Tetragonal CdSc2Te4 from first principles

CdSc2Te4 was built from CdAl2S4 (I-4) by replacing Al by Sc, then replacing S by Te.

We optimised the atoms and lattice with plane-wave r2SCAN in VASP, keeping the symmetry. We then ran the hybrid PBE0 (VASP) on the result. For comparison we relaxed it with PBE (VASP) and the machine-learned potential SevenNet-l3i5.

Computing times, on virtual CPUs of a shared server
Method | k-points | One run
r2SCAN (VASP) | 6×6×6 | 4.7 min on 4 CPUs
PBE (VASP) | 6×6×6 | 5.5 min on 1 CPU
PBE0 (VASP) | 3×3×3 | 12 min on 2 CPUs
SevenNet-l3i5 | n/a | under 1 s on 1 CPU
One run is the wall time to compute the 7-atom cell from scratch, at fixed geometry with those k-points, plus any analysis of its bands, orbitals and charges, which differs between methods.

Spin-orbit coupling is left out of the properties listed below, though the crystal holds Te.

The crystal is tetragonal (I-4). Its primitive cell in extended XYZ format, in Å:
7
Lattice="3.2041 -3.2041 -6.3868 -3.2041 3.2041 -6.3868 3.2041 3.2041 6.3868" pbc="T T T"
Sc 3.204 0 -3.193
Sc 0 0 -6.387
Te 1.56 4.713 -1.69
Te 1.644 -1.509 -8.077
Te 1.509 1.644 -4.696
Te 1.695 1.56 1.69
Cd 0 0 0

Sc has 4 Te at 2.80 Å; Cd has 4 Te at 2.86 Å.

Property | Method and value
Band gap (eV) | r2SCAN gives 1.74, PBE0 gives 2.97, PBE gives 1.40
Formation energy (eV/atom) | r2SCAN gives −0.975, PBE gives −0.792, SevenNet-l3i5 gives −0.834
Volume per atom (Å³) | r2SCAN gives 37.47, PBE gives 38.08, SevenNet-l3i5 gives 37.72
Bulk modulus (GPa) | SevenNet-l3i5 gives 21
Harmonic-mean electron mass (m_e) | PBE gives 0.532
Harmonic-mean hole mass (m_e) | r2SCAN gives 2.27, PBE gives 2.49

In r2SCAN the gap is indirect; the valence edge is mainly Te p and Sc d; the conduction edge is mainly Sc d and Cd s. Local-orbital LDA in the program SIESTA disagrees on the harmonic-mean electron mass, giving 0.809 m_e.

At 0 K, SevenNet-l3i5 finds no imaginary vibration in a supercell of 56 atoms.